Computed properties of NbRuP (F-43m)

This crystal was modelled from NbRuSb (F-43m) by replacing Sb by P.

How was it computed?
The geometry is from r2SCAN (VASP, 450 eV cutoff) under symmetry constraints. Values from the hybrid HSE06 (VASP) follow a separate relaxation.

Computing times, on virtual CPUs of a shared Intel Xeon server
Method | k-points | One run
r2SCAN (VASP) | 8×8×8 | not given
SCAN (GPAW) | 8×8×8 | 40 s on 2 CPUs
r2SCANh (VASP) | 4×4×4 | not given
HSE06 (VASP) | 4×4×4 | not given
One run is the wall time to compute the 3-atom cell from scratch, at fixed geometry with those k-points, plus any analysis of its bands, orbitals and charges, which differs between methods. Semilocal runs correct the energies, forces and stresses of r2SCANh (VASP) and HSE06 (VASP) for a coarse k-mesh, and a single run's time leaves them out.

The formation energy's elemental references include orthorhombic P. A mobility here is the drift mobility that phonons alone allow, with no impurities, defects or alloy disorder; a Hall mobility can be 0.6 to 2 times that. It is from the Boltzmann equation at the r2SCAN geometry, with bands fitted to a separate HSE06 run and spin–orbit coupling added. The phonons and couplings are PBEsol's, as the program for them takes no meta-GGA. The phonons are adjusted to match the speeds of sound and zone-centre vibrations of r2SCAN (VASP), and PBEsol's permittivity is lowered by a rule tuned to measured ones. In tests with r2SCAN the mobility was 0.7 to 1.2 times the highest measured one for the purest crystals (Si, Ge, GaAs and InP). Across 33 crystals this ratio was typically 1.3, as it was with PBEsol, and between 0.8 and 5 in four cases out of five. A change of under about 10% can be numerical. The HSE06 k-mesh is coarse, which can put its gap about 0.05 eV off.

What does the calculation predict?
Property | r2SCAN | HSE06
Band gap (eV) | 0.46 | 0.95
Formation energy (eV/atom) | −0.691 | −0.812
Volume per atom (Å³) | 16.43 | 16.11
Electron mobility at 300 K (mean over directions), in cm²/(V s) | 676 | n/a

In r2SCAN the gap is indirect; the valence edge is mainly Ru d and Nb d; the conduction edge is mainly Nb d. LDA in the program GPAW disagrees on the band gap, giving 0.12 eV. PBEsol in the program Quantum ESPRESSO disagrees on the band gap, giving 0.18 eV.

What is known of its stability?
At 0 K, r2SCAN finds no imaginary vibration at the zone centre.

Where are the atoms?
The crystal is cubic (F-43m). Its primitive cell in extended XYZ format, in Å:
3
Lattice="0 2.9099 2.9099 2.9099 0 2.9099 2.9099 2.9099 0" pbc="T T T"
Nb 0 0 0
Ru 4.365 4.365 4.365
P 2.91 2.91 2.91